Relaxed structures: WCo2Pt

One point defect at a time was put into WCo2Pt: Co vacancy (site 2 of 2); W vacancy. The perfect cell has 36 atoms. Its lattice was held, and the atoms relaxed.

WCo2Pt (I-4m2), spin-polarized, relaxed in PBEsol:
{"group": "I-4m2", "cell": {"a": 3.656, "c": 7.554}, "sites": [["Co", "2b", 0, 0, 0.5], ["Co", "2d", 0, 0.5, 0.75], ["Pt", "2c", 0, 0.5, 0.25], ["W", "2a", 0, 0, 0]]}

A neutral Co vacancy (site 2 of 2) in WCo2Pt (I-4m2), 36-atom cell, spin-polarized, relaxed in r2SCAN:
{"group": "I-4m2", "cell": {"a": 11.123, "c": 7.576}, "sites": [["Co", "2c", 0, 0.5, 0.25], ["Co", "8g", 0.1669, 0.1669, 0], ["Co", "8h", 0.1669, 0.3331, 0.75], ["Co", "8i", 0, 0.1671, 0.249], ["Co", "8i", 0, 0.3328, 0.4994], ["Pt", "2a", 0, 0, 0], ["Pt", "8g", 0.1656, 0.1656, 0.5], ["Pt", "8i", 0, 0.3324, 0.9973], ["W", "2d", 0, 0.5, 0.75], ["W", "8h", 0.1665, 0.3335, 0.25], ["W", "8i", 0, 0.1648, 0.7465]]}

A neutral Co vacancy (site 2 of 2) in WCo2Pt (I-4m2), 36-atom cell, spin-polarized, relaxed in PBEsol:
{"group": "I-4m2", "cell": {"a": 10.967, "c": 7.554}, "sites": [["Co", "2c", 0, 0.5, 0.25], ["Co", "8g", 0.1675, 0.1675, 0], ["Co", "8h", 0.1674, 0.3326, 0.75], ["Co", "8i", 0, 0.1669, 0.2473], ["Co", "8i", 0, 0.3317, 0.4983], ["Pt", "2a", 0, 0, 0], ["Pt", "8g", 0.1647, 0.1647, 0.5], ["Pt", "8i", 0, 0.3326, 0.9963], ["W", "2d", 0, 0.5, 0.75], ["W", "8h", 0.1664, 0.3336, 0.25], ["W", "8i", 0, 0.1644, 0.7479]]}

A neutral W vacancy in WCo2Pt (I-4m2), 36-atom cell, spin-polarized, relaxed in r2SCAN:
{"group": "I-4m2", "cell": {"a": 11.123, "c": 7.576}, "sites": [["Co", "2b", 0, 0, 0.5], ["Co", "2d", 0, 0.5, 0.75], ["Co", "8g", 0.1673, 0.1673, 0], ["Co", "8h", 0.1675, 0.3325, 0.25], ["Co", "8i", 0, 0.165, 0.7466], ["Co", "8i", 0, 0.3315, 0.4972], ["Pt", "2c", 0, 0.5, 0.25], ["Pt", "8h", 0.1663, 0.3337, 0.75], ["Pt", "8i", 0, 0.1644, 0.2469], ["W", "8g", 0.1676, 0.1676, 0.5], ["W", "8i", 0, 0.3319, 0.0017]]}

A neutral W vacancy in WCo2Pt (I-4m2), 36-atom cell, spin-polarized, relaxed in PBEsol:
{"group": "I-4m2", "cell": {"a": 10.967, "c": 7.554}, "sites": [["Co", "2b", 0, 0, 0.5], ["Co", "2d", 0, 0.5, 0.75], ["Co", "8g", 0.1661, 0.1661, 0], ["Co", "8h", 0.1674, 0.3326, 0.25], ["Co", "8i", 0, 0.1665, 0.7456], ["Co", "8i", 0, 0.331, 0.4969], ["Pt", "2c", 0, 0.5, 0.25], ["Pt", "8h", 0.1663, 0.3337, 0.75], ["Pt", "8i", 0, 0.1621, 0.2462], ["W", "8g", 0.1682, 0.1682, 0.5], ["W", "8i", 0, 0.3319, 0.0019]]}
